YCr2Ga3 (P6/mmm)

The starting structure is that of YNi2Al3 (P6/mmm), with Ni replaced by Cr, and Al replaced by Ga.

VASP relaxed the atoms and the lattice in PBE, with PBE PAW potentials (Cr_pv, Ga_d, Y_sv), a 520 eV cutoff, Gaussian smearing of 0.1 eV and 3×3×7 k-points along the computed cell's own vectors. The spins are collinear and spin–orbit coupling is left out, so no moment has an orbital part. An atom's moment is the part within a sphere round it, so the atoms' moments needn't add up to the cell's. In a test, such moments on V to Ni lay typically 0.2 to 0.4 μB from measured ordered moments. In a test, a search of spin orders like the one below ended with antiparallel spins for three in four known antiferromagnets, and with parallel ones for seven in eight ferromagnets.

Computing times, on virtual CPUs of a shared Intel Xeon server
Method | k-points | Work | Runs | Total CPU time
PBE (VASP) | 3×3×7 | 1 cell of 18 atoms, relaxed | 10 | 5.6 h
A total includes any relaxation, mostly from another method's geometry, and further runs for band edges, spin states, other properties or references, whose cells and meshes can differ.

The PBE formation energy is against the pure elements, each relaxed by the same method, and has no fitted corrections. In a test on known compounds, such values lay typically 0.05 eV per atom from measured enthalpies, and over 0.18 in one case of ten. It doesn't show whether the crystal is stable against other compounds.

The crystal is hexagonal (P6/mmm). Its 18-atom cell in POSCAR format:
YCr2Ga3
1.0
9.3736 0 0
-4.6868 8.1178 0
0 0 4.2231
Cr Ga Y
6 9 3
Direct
0.8184 0.1816 0
0.8184 0.6368 0
0.1816 0.8184 0
0.6368 0.8184 0
0.3631 0.1816 0
0.1816 0.3631 0
0 0.2884 0.5
0 0.5 0
0.5 0.5 0
0.5 0 0
0.7116 0 0.5
0.7116 0.7116 0.5
0.2884 0 0.5
0 0.7116 0.5
0.2884 0.2884 0.5
0.3333 0.6667 0.5
0.6667 0.3333 0.5
0 0 0

Spin moments in μB, in the same order of atoms:
PBE: 2.80 2.80 −2.80 −2.80 2.80 −2.80 0.00 0.00 0.00 0.00 0.00 0.00 0.00 0.00 0.00 0.06 −0.06 0.00

Net spin moment of the 18-atom cell: PBE gives 0.00 μB
Formation energy: PBE gives −0.177 eV/atom
Volume: PBE gives 17.85 Å³ per atom

In PBE the state given has antiparallel spins that cancel, and no gap or one of under 0.1 eV. Its spins started with sizes of 3 μB on Cr. The crystal was first relaxed from a start with parallel spins, and two other patterns of signs were then tried at that geometry. The lower lay 163 meV per atom of Cr below the first state, so it was relaxed in its turn and is the one given. The first had parallel spins, with a net moment of 13.98 μB for this cell. An order that wasn't tried may lie lower. The relaxation kept the symmetry of the atoms and their starting spins. Any distortions of under 0.02 Å were then averaged out.